Relaxed structures: In4Al3Sb7

One point defect at a time was put into In4Al3Sb7: In vacancy (site 1 of 2); In vacancy (site 2 of 2). The perfect cell has 28 atoms. Its lattice was held, and the atoms relaxed.

In4Al3Sb7 (Imm2), relaxed in r2SCAN+D3(BJ)-ATM:
{"group": "Imm2", "cell": {"a": 4.506, "b": 31.48, "c": 6.348}, "sites": [["Al", "2a", 0, 0, 0.0018], ["Al", "4d", 0, 0.2834, 0.9989], ["In", "4d", 0, 0.1454, 0.9995], ["In", "4d", 0, 0.4288, 0.0006], ["Sb", "2b", 0, 0.5, 0.731], ["Sb", "4d", 0, 0.0694, 0.7632], ["Sb", "4d", 0, 0.2175, 0.7328], ["Sb", "4d", 0, 0.3532, 0.7635]]}

A neutral In vacancy (site 1 of 2) in In4Al3Sb7 (Imm2), 28-atom cell, relaxed in r2SCAN:
27
Lattice="-4.5238 0 -6.3813 -4.5238 0 6.3813 -2.2619 15.7959 3.1906" pbc="T T T"
Sb -4.525 2.207 -4.846
In -6.787 11.16 -3.168
Sb -6.785 13.593 -1.693
Sb -6.789 0.076 -1.502
Sb -2.264 0.052 -1.501
Sb -6.549 4.61 -1.508
Sb -2.495 4.619 -1.507
Sb -6.786 8.848 -1.499
Al -4.527 0.216 0.032
Al -4.52 8.77 0.045
Al -9.046 8.907 0.016
In -4.525 13.531 0.024
In -9.052 13.582 0.011
Sb -4.529 2.63 1.327
Sb -4.527 11.074 1.495
Sb -9.049 11.157 1.496
Sb -4.517 6.541 1.622
Sb -9.043 6.818 1.712
In -6.717 2.362 3.159
In -2.334 2.371 3.153
Al -6.763 6.725 3.198
Al -2.272 6.711 3.2
In -6.788 11.226 3.221
Sb -6.793 13.7 4.679
Sb -6.781 8.881 4.876
In -4.523 4.565 6.304
Al -4.525 0.028 6.367

A neutral In vacancy (site 1 of 2) in In4Al3Sb7 (Imm2), 28-atom cell, relaxed in PBEsol:
27
Lattice="-4.5073 0 -6.3392 -4.5073 0 6.3392 -2.2537 15.7301 3.1696" pbc="T T T"
Sb -4.509 2.209 -4.811
Al -6.774 6.639 -3.149
In -6.762 11.099 -3.146
Sb -6.76 13.529 -1.687
Sb -6.766 0.105 -1.508
Sb -2.255 0.069 -1.512
Sb -6.76 8.786 -1.489
Sb -6.443 4.573 -1.428
Sb -2.563 4.585 -1.432
Al -4.509 0.283 0.024
Al -9.014 8.86 0.02
In -9.02 13.533 0.009
In -4.507 13.462 0.024
Al -4.504 8.673 0.061
Sb -4.513 2.775 1.253
Sb -4.512 11.001 1.483
Sb -9.013 11.115 1.488
Sb -4.503 6.387 1.593
Sb -9.01 6.768 1.709
In -6.672 2.387 3.127
In -2.346 2.401 3.121
Al -6.736 6.665 3.19
In -6.761 11.194 3.209
Sb -6.769 13.681 4.638
Sb -6.76 8.835 4.842
In -4.505 4.542 6.239
Al -4.51 0.032 6.318

A neutral In vacancy (site 1 of 2) in In4Al3Sb7 (Imm2), 28-atom cell, relaxed in r2SCAN+D3(BJ)-ATM:
27
Lattice="-4.5061 0 -6.3484 -4.506 0 6.3484 -2.253 15.7401 3.1742" pbc="T T T"
Sb -4.507 2.201 -4.823
In -6.76 11.116 -3.151
Sb -6.758 13.543 -1.688
Sb -6.762 0.083 -1.498
Sb -2.255 0.056 -1.497
Sb -6.495 4.591 -1.479
Sb -2.511 4.602 -1.48
Sb -6.759 8.808 -1.492
Al -4.509 0.236 0.031
Al -4.502 8.721 0.048
Al -9.011 8.873 0.014
In -9.016 13.536 0.011
In -4.508 13.479 0.027
Sb -4.512 2.661 1.307
Sb -4.51 11.025 1.486
Sb -9.013 11.118 1.486
Sb -4.499 6.483 1.609
Sb -9.007 6.789 1.703
In -6.688 2.364 3.143
In -2.328 2.374 3.136
Al -6.737 6.693 3.183
Al -2.262 6.675 3.185
In -6.762 11.192 3.208
Sb -6.767 13.665 4.652
Sb -6.755 8.847 4.849
Al -4.507 0.028 6.332
In -4.504 4.548 6.263

A neutral In vacancy (site 2 of 2) in In4Al3Sb7 (Imm2), 28-atom cell, relaxed in r2SCAN:
27
Lattice="-4.5238 0 -6.3813 -4.5238 0 6.3813 -2.2619 15.7959 3.1906" pbc="T T T"
Sb -4.773 2.2 -4.68
Al -6.787 6.625 -3.152
In -6.784 11.172 -3.169
Sb -6.786 4.209 -1.839
Sb -6.787 13.641 -1.711
Sb -6.785 0.413 -1.583
Sb -2.26 0.051 -1.471
Sb -6.789 8.819 -1.506
Al -9.025 0.119 -0.01
Al -4.542 0.135 -0.01
In -8.989 4.472 -0.009
In -4.581 4.462 -0.013
Al -4.523 8.909 0.013
Al -9.051 8.957 0.021
In -4.525 13.588 0.004
In -9.043 13.773 0.064
Sb -9.048 11.243 1.476
Sb -4.528 11.157 1.491
Sb -4.274 2.205 1.699
Sb -9.048 6.82 1.685
Sb -4.525 6.794 1.684
In -6.785 2.27 3.1
Al -6.785 6.809 3.193
In -6.79 11.241 3.21
Sb -6.784 4.614 4.721
Sb -6.782 13.679 4.679
Sb -6.786 8.926 4.88

A neutral In vacancy (site 2 of 2) in In4Al3Sb7 (Imm2), 28-atom cell, relaxed in PBEsol:
27
Lattice="-4.5073 0 -6.3392 -4.5073 0 6.3392 -2.2537 15.7301 3.1696" pbc="T T T"
Sb -4.832 2.199 -4.582
Al -6.759 6.539 -3.134
In -6.756 11.118 -3.147
Sb -6.759 4.059 -1.871
Sb -6.761 13.596 -1.707
Sb -6.766 0.519 -1.609
Sb -2.255 0.068 -1.456
Sb -6.764 8.755 -1.509
Al -8.988 0.156 -0.004
Al -4.537 0.179 -0.007
In -8.939 4.418 -0.01
In -4.577 4.404 -0.012
Al -9.016 8.926 0.021
Al -4.507 8.863 0.011
In -4.511 13.538 0.01
In -9.01 13.767 0.062
Sb -4.513 11.112 1.484
Sb -9.015 11.228 1.457
Sb -4.507 6.736 1.665
Sb -9.013 6.771 1.662
Sb -4.177 2.202 1.759
In -6.759 2.261 3.055
Al -6.76 6.775 3.17
In -6.77 11.21 3.19
Sb -6.762 13.649 4.645
Sb -6.758 4.579 4.696
Sb -6.761 8.896 4.843

A neutral In vacancy (site 2 of 2) in In4Al3Sb7 (Imm2), 28-atom cell, relaxed in r2SCAN+D3(BJ)-ATM:
27
Lattice="-4.5061 0 -6.3484 -4.506 0 6.3484 -2.253 15.7401 3.1742" pbc="T T T"
Sb -4.778 2.193 -4.638
In -6.756 11.127 -3.151
Al -6.76 6.583 -3.137
Sb -6.76 4.157 -1.84
Sb -6.76 13.595 -1.706
Sb -6.759 0.444 -1.58
Sb -2.251 0.056 -1.465
Sb -6.763 8.776 -1.501
Al -8.991 0.127 -0.007
Al -4.523 0.148 -0.008
In -8.952 4.447 -0.008
In -4.566 4.436 -0.012
Al -9.016 8.927 0.021
Al -4.505 8.874 0.012
In -4.508 13.54 0.006
In -9.007 13.742 0.064
Sb -4.51 11.116 1.483
Sb -9.013 11.213 1.463
Sb -4.23 2.199 1.711
Sb -9.013 6.792 1.673
Sb -4.507 6.762 1.674
In -6.757 2.264 3.074
Al -6.759 6.786 3.175
In -6.765 11.205 3.194
Sb -6.758 4.596 4.696
Sb -6.757 13.64 4.652
Sb -6.76 8.896 4.854
